Relaxed structures: ZrTaC2

In ZrTaC2, every Ta atom was replaced by Ti, V, Nb or Hf. Each began in the structure of ZrTaC2, and the atoms and the lattice relaxed within its symmetry.

ZrTaC2 (R-3m), relaxed in optB86b-vdW (VASP):
{"group": "R-3m", "cell": {"a": 3.228, "c": 15.891}, "sites": [["C", "6c", 0, 0, 0.2455], ["Ta", "3b", 0, 0, 0.5], ["Zr", "3a", 0, 0, 0]]}

ZrTaC2 (R-3m), relaxed in r2SCAN+SOC (our DFT code):
{"group": "R-3m", "cell": {"a": 3.229, "c": 15.912}, "sites": [["C", "6c", 0, 0, 0.2452], ["Ta", "3b", 0, 0, 0.5], ["Zr", "3a", 0, 0, 0]]}

ZrTiC2 (R-3m), relaxed in optB86b-vdW (VASP):
{"group": "R-3m", "cell": {"a": 3.201, "c": 15.587}, "sites": [["C", "6c", 0, 0, 0.2446], ["Ti", "3b", 0, 0, 0.5], ["Zr", "3a", 0, 0, 0]]}

ZrTiC2 (R-3m), relaxed in r2SCAN+SOC (our DFT code):
{"group": "R-3m", "cell": {"a": 3.209, "c": 15.634}, "sites": [["C", "6c", 0, 0, 0.2448], ["Ti", "3b", 0, 0, 0.5], ["Zr", "3a", 0, 0, 0]]}

ZrVC2 (R-3m), relaxed in r2SCAN (our DFT code):
{"group": "R-3m", "cell": {"a": 3.138, "c": 15.322}, "sites": [["C", "6c", 0, 0, 0.2412], ["V", "3b", 0, 0, 0.5], ["Zr", "3a", 0, 0, 0]]}

ZrVC2 (R-3m), relaxed in optB86b-vdW (VASP):
{"group": "R-3m", "cell": {"a": 3.135, "c": 15.296}, "sites": [["C", "6c", 0, 0, 0.2412], ["V", "3b", 0, 0, 0.5], ["Zr", "3a", 0, 0, 0]]}

ZrVC2 (R-3m), relaxed in r2SCAN+SOC (our DFT code):
{"group": "R-3m", "cell": {"a": 3.138, "c": 15.322}, "sites": [["C", "6c", 0, 0, 0.2412], ["V", "3b", 0, 0, 0.5], ["Zr", "3a", 0, 0, 0]]}

ZrNbC2 (R-3m), relaxed in optB86b-vdW (VASP):
{"group": "R-3m", "cell": {"a": 3.239, "c": 15.936}, "sites": [["C", "6c", 0, 0, 0.2467], ["Nb", "3b", 0, 0, 0.5], ["Zr", "3a", 0, 0, 0]]}

ZrNbC2 (R-3m), relaxed in r2SCAN+SOC (our DFT code):
{"group": "R-3m", "cell": {"a": 3.24, "c": 15.941}, "sites": [["C", "6c", 0, 0, 0.2461], ["Nb", "3b", 0, 0, 0.5], ["Zr", "3a", 0, 0, 0]]}

ZrHfC2 (R-3m), relaxed in optB86b-vdW (VASP):
{"group": "R-3m", "cell": {"a": 3.298, "c": 16.152}, "sites": [["C", "6c", 0, 0, 0.2488], ["Hf", "3b", 0, 0, 0.5], ["Zr", "3a", 0, 0, 0]]}

ZrHfC2 (R-3m), relaxed in r2SCAN+SOC (our DFT code):
{"group": "R-3m", "cell": {"a": 3.305, "c": 16.19}, "sites": [["C", "6c", 0, 0, 0.2487], ["Hf", "3b", 0, 0, 0.5], ["Zr", "3a", 0, 0, 0]]}

ZrHfC2 (R-3m), held on the lattice of ZrTaC2, relaxed in r2SCAN (our DFT code):
{"group": "R-3m", "cell": {"a": 3.229, "c": 15.921}, "sites": [["C", "6c", 0, 0, 0.2487], ["Hf", "3b", 0, 0, 0.5], ["Zr", "3a", 0, 0, 0]]}

ZrHfC2 (R-3m), held on the lattice of ZrTaC2, relaxed in PBEsol (our DFT code):
{"group": "R-3m", "cell": {"a": 3.209, "c": 15.8}, "sites": [["C", "6c", 0, 0, 0.2488], ["Hf", "3b", 0, 0, 0.5], ["Zr", "3a", 0, 0, 0]]}

ZrHfC2 (R-3m), held on the lattice of ZrTaC2, relaxed in optB86b-vdW (VASP):
{"group": "R-3m", "cell": {"a": 3.228, "c": 15.89}, "sites": [["C", "6c", 0, 0, 0.2488], ["Hf", "3b", 0, 0, 0.5], ["Zr", "3a", 0, 0, 0]]}

ZrHfC2 (R-3m), held on the lattice of ZrTaC2, relaxed in r2SCAN+SOC (our DFT code):
{"group": "R-3m", "cell": {"a": 3.23, "c": 15.91}, "sites": [["C", "6c", 0, 0, 0.2487], ["Hf", "3b", 0, 0, 0.5], ["Zr", "3a", 0, 0, 0]]}
